Relaxed structures: CuSe2

Films of CuSe2 with (100) faces were cut to different thicknesses. Each has the bulk's composition, and bare surfaces. The in-plane lattice was held at the bulk's, and all atoms relaxed.

The (100) surface of CuSe2 (Pnnm), 5.0 Å film, relaxed in PBEsol (VASP):
6
Lattice="6.1121 0 0 0 3.7238 0 0 0 17.3625" pbc="T T F"
Se 0.933 1.862 6.435
Cu 2.839 1.862 7.857
Se 5.396 1.862 8.113
Se 2.34 0 9.249
Cu 5.895 0 9.506
Se 3.989 0 10.928

The (100) surface of CuSe2 (Pnnm), 7.4 Å film, relaxed in PBEsol (VASP):
9
Lattice="6.1121 0 0 0 3.7238 0 0 0 19.8443" pbc="T T F"
Se 0.87 1.862 6.496
Cu 2.955 1.862 7.71
Se 5.397 1.862 8.232
Se 2.324 0 8.995
Cu 0 0 9.922
Se 3.788 0 10.85
Se 0.715 1.862 11.612
Cu 3.157 1.862 12.135
Se 5.242 1.862 13.349
